Relaxed structures: Cd2SeTe

In Cd2SeTe, one Te atom in 7 was replaced by As or Sb. All runs used one cell of 28 atoms, in which the atoms and the lattice relaxed.

As substituting for Te in Cd2SeTe (R3m), 1 in 7, relaxed in PBEsol (GPAW):
{"group": "R3", "cell": {"a": 11.608, "c": 21.806}, "sites": [["As", "3a", 0, 0, 0.092], ["Cd", "3a", 0, 0, 0.2102], ["Cd", "3a", 0, 0, 0.7082], ["Cd", "9b", 0.0465, 0.8088, 0.8857], ["Cd", "9b", 0.0487, 0.8099, 0.3753], ["Cd", "9b", 0.1425, 0.4267, 0.2197], ["Cd", "9b", 0.1575, 0.4481, 0.7102], ["Se", "3a", 0, 0, 0.5883], ["Se", "9b", 0.0464, 0.8107, 0.2554], ["Se", "9b", 0.1426, 0.429, 0.5896], ["Te", "9b", 0.0524, 0.8111, 0.757], ["Te", "9b", 0.1408, 0.425, 0.0909]]}

Sb substituting for Te in Cd2SeTe (R3m), 1 in 7, relaxed in PBEsol (GPAW):
{"group": "R3", "cell": {"a": 11.664, "c": 21.916}, "sites": [["Cd", "3a", 0, 0, 0.3596], ["Cd", "3a", 0, 0, 0.8508], ["Cd", "9b", 0.0476, 0.8092, 0.0289], ["Cd", "9b", 0.0481, 0.8079, 0.5193], ["Cd", "9b", 0.1445, 0.4271, 0.3617], ["Cd", "9b", 0.1483, 0.4364, 0.8502], ["Sb", "3a", 0, 0, 0.2352], ["Se", "3a", 0, 0, 0.7312], ["Se", "9b", 0.0468, 0.8087, 0.3999], ["Se", "9b", 0.1415, 0.4268, 0.7304], ["Te", "9b", 0.0515, 0.8122, 0.9005], ["Te", "9b", 0.142, 0.4272, 0.2335]]}
